Relaxed structures: BaSrHfTiO6

One point defect at a time was put into BaSrHfTiO6: Ba vacancy; Sr-on-Hf antisite. The perfect cell has 40 atoms. Its lattice was held, and the atoms relaxed.

A neutral Ba vacancy in BaSrHfTiO6 (F-43m), 40-atom cell, relaxed in PBE (VASP):
{"group": "P-43m", "cell": {"a": 8.155}, "sites": [["Ba", "3d", 0, 0, 0.5], ["Hf", "4e", 0.2536, 0.2536, 0.7464], ["O", "12i", 0.004, 0.2502, 0.2502], ["O", "12i", 0.2453, 0.2453, 0.4922], ["Sr", "1a", 0, 0, 0], ["Sr", "3c", 0, 0.5, 0.5], ["Ti", "4e", 0.2552, 0.2552, 0.2552]]}

A neutral Sr-on-Hf antisite in BaSrHfTiO6 (F-43m), 40-atom cell, spin-polarized, relaxed in PBE (VASP):
40
Lattice="0 6.6585 4.7083 -5.7665 -3.3293 4.7083 5.7665 -3.3293 4.7083" pbc="T T T"
Sr -0.024 -0.053 0.138
Ba -2.905 -1.671 2.38
O 0.01 -1.576 2.369
Ba -0.008 3.369 2.411
O -1.411 0.863 2.457
O 1.391 0.887 2.474
Ti 0.012 0.027 3.57
Sr -0.024 -3.135 4.673
O -1.407 -0.852 4.691
O 1.39 -0.849 4.695
Sr -2.783 1.604 4.669
Sr 2.886 1.646 4.698
O -1.412 4.138 4.724
O 1.467 4.058 4.736
O -0.035 1.57 4.798
O -2.728 -3.414 4.871
O 2.67 -3.443 4.881
Hf 2.888 -1.656 5.909
Hf -2.898 -1.647 5.914
Hf 0.002 3.311 5.944
O 0.02 -4.437 6.76
O -3.001 0.22 6.866
O 2.999 0.195 6.862
Ba -2.864 -4.994 7.066
Ba 0 -0.025 7.139
O -1.472 2.521 7.195
O 1.406 2.48 7.245
O -1.517 -2.344 7.265
O 1.491 -2.322 7.296
O 4.258 2.625 7.519
O -4.324 2.626 7.605
Ti -2.868 1.661 8.239
Ti -0.008 -3.376 8.307
Ti 2.853 1.676 8.267
O -1.379 -4.419 9.292
O 1.363 -4.34 9.323
O 1.832 0.491 9.298
O -1.757 0.602 9.301
O -0.138 -1.95 9.492
Sr 0.026 0.055 10.656
